Relaxed structures: WGe2

Films of WGe2 with (001) faces were cut to different thicknesses. Each has the bulk's composition, and bare surfaces. The in-plane lattice was held at the bulk's, and all atoms relaxed.

WGe2 (I4/mmm), relaxed in PBE (CP2K):
{"group": "I4/mmm", "cell": {"a": 3.354, "c": 8.32}, "sites": [["Ge", "4e", 0, 0, 0.3378], ["W", "2a", 0, 0, 0]]}

The (001) surface of WGe2 (I4/mmm), 4.1 Å film, relaxed in PBEsol (GPAW):
3
Lattice="3.306 0 0 0 3.306 0 0 0 15.6695" pbc="T T F"
Ge 0 0 6.522
W 1.653 1.653 7.835
Ge 0 0 9.148

The (001) surface of WGe2 (I4/mmm), 4.1 Å film, relaxed in PBE (CP2K):
3
Lattice="3.3536 0 0 0 3.3536 0 0 0 15.6695" pbc="T T F"
Ge 0 0 6.5
W 1.677 1.677 7.835
Ge 0 0 9.17

The (001) surface of WGe2 (I4/mmm), 8.2 Å film, relaxed in PBEsol (GPAW):
6
Lattice="3.306 0 0 0 3.306 0 0 0 19.767" pbc="T T F"
Ge 0 0 6.471
W 1.653 1.653 7.894
Ge 0 0 9.157
Ge 1.653 1.653 10.61
W 0 0 11.873
Ge 1.653 1.653 13.296

The (001) surface of WGe2 (I4/mmm), 8.2 Å film, relaxed in PBE (CP2K):
6
Lattice="3.3536 0 0 0 3.3536 0 0 0 19.767" pbc="T T F"
Ge 0 0 6.411
W 1.677 1.677 7.874
Ge 0 0 9.136
Ge 1.677 1.677 10.631
W 0 0 11.893
Ge 1.677 1.677 13.356

The (001) surface of WGe2 (I4/mmm), 12.3 Å film, relaxed in PBEsol (GPAW):
9
Lattice="3.306 0 0 0 3.306 0 0 0 23.8645" pbc="T T F"
Ge 0 0 6.459
W 1.653 1.653 7.864
Ge 0 0 9.137
Ge 1.653 1.653 10.587
W 0 0 11.932
Ge 1.653 1.653 13.277
Ge 0 0 14.728
W 1.653 1.653 16
Ge 0 0 17.405

The (001) surface of WGe2 (I4/mmm), 12.3 Å film, relaxed in PBE (CP2K):
9
Lattice="3.3536 0 0 0 3.3536 0 0 0 23.8645" pbc="T T F"
Ge 0 0 6.36
W 1.677 1.677 7.818
Ge 0 0 9.08
Ge 1.677 1.677 10.573
W 0 0 11.932
Ge 1.677 1.677 13.291
Ge 0 0 14.784
W 1.677 1.677 16.047
Ge 0 0 17.504

The (001) surface of WGe2 (I4/mmm), 16.4 Å film, relaxed in PBEsol (GPAW):
12
Lattice="3.306 0 0 0 3.306 0 0 0 27.962" pbc="T T F"
Ge 0 0 6.451
W 1.653 1.653 7.871
Ge 0 0 9.134
Ge 1.653 1.653 10.584
W 0 0 11.926
Ge 1.653 1.653 13.263
Ge 0 0 14.699
W 1.653 1.653 16.036
Ge 0 0 17.378
Ge 1.653 1.653 18.828
W 0 0 20.091
Ge 1.653 1.653 21.511

The (001) surface of WGe2 (I4/mmm), 16.4 Å film, relaxed in PBE (CP2K):
12
Lattice="3.3536 0 0 0 3.3536 0 0 0 27.962" pbc="T T F"
Ge 0 0 6.318
W 1.677 1.677 7.792
Ge 0 0 9.046
Ge 1.677 1.677 10.539
W 0 0 11.9
Ge 1.677 1.677 13.247
Ge 0 0 14.715
W 1.677 1.677 16.062
Ge 0 0 17.423
Ge 1.677 1.677 18.916
W 0 0 20.17
Ge 1.677 1.677 21.644
